Computed properties of Ta6CP5 (P2/m)

This crystal was derived from Nb6CN5 (P2/m; itself made from NbN by substitution) by replacing N by P, then replacing Nb by Ta.

Structure relaxed by PBEsol in the program VASP. Relaxed separately: the machine-learned potential SevenNet-l3i5.

Computing times, on virtual CPUs of a shared server
Method | k-points | One run
PBEsol (VASP) | 5×9×4 | 3.9 min on 2 CPUs
SCAN (VASP) | 5×9×4 | 2.8 min on 8 CPUs
SevenNet-l3i5 | n/a | 1.2 s on 1 CPU
One run is the wall time to compute the 12-atom cell from scratch, at fixed geometry with those k-points, plus any analysis of its bands, orbitals and charges, which differs between methods.

A machine-learned potential finds that this structure, once disturbed, distorts and gains at least 100 meV per atom. The density of states is a broadened average over interpolated bands, and can be 20% or more from the value at the Fermi level itself. The formation energy's elemental references include diamond-cubic C and orthorhombic P.

Property | Method and value
Formation energy (eV/atom) | PBEsol gives −0.537, SevenNet-l3i5 gives −0.675
Volume per atom (Å³) | PBEsol gives 15.12, SevenNet-l3i5 gives 15.47
Bulk modulus (GPa) | SevenNet-l3i5 gives 161
Density of states within 0.4 eV of E_F (states/eV per atom) | PBEsol gives 0.54

It has no band gap in PBEsol, and the states at the Fermi level are mainly Ta d.

At 0 K, SevenNet-l3i5 finds it unstable, with imaginary vibration at the zone centre (down to 68i cm⁻¹).

The crystal is monoclinic (P2/m). Its primitive cell in JSON:
{"lattice_angstrom": [[6.1355, 0.0, 0.0692], [0.0, 3.393, 0.0], [0.0972, 0.0, 8.7169]], "species": ["C", "P", "P", "P", "P", "P", "Ta", "Ta", "Ta", "Ta", "Ta", "Ta"], "fractional": [[0.0, 0.5, 0.5], [0.8312, 0.0, 0.8355], [0.1688, 0.0, 0.1645], [0.5, 0.0, 0.5], [0.3384, 0.5, 0.8135], [0.6616, 0.5, 0.1865], [0.5, 0.0, 0.0], [0.8727, 0.0, 0.3632], [0.1273, 0.0, 0.6368], [0.0, 0.5, 0.0], [0.2821, 0.5, 0.3502], [0.718, 0.5, 0.6498]]}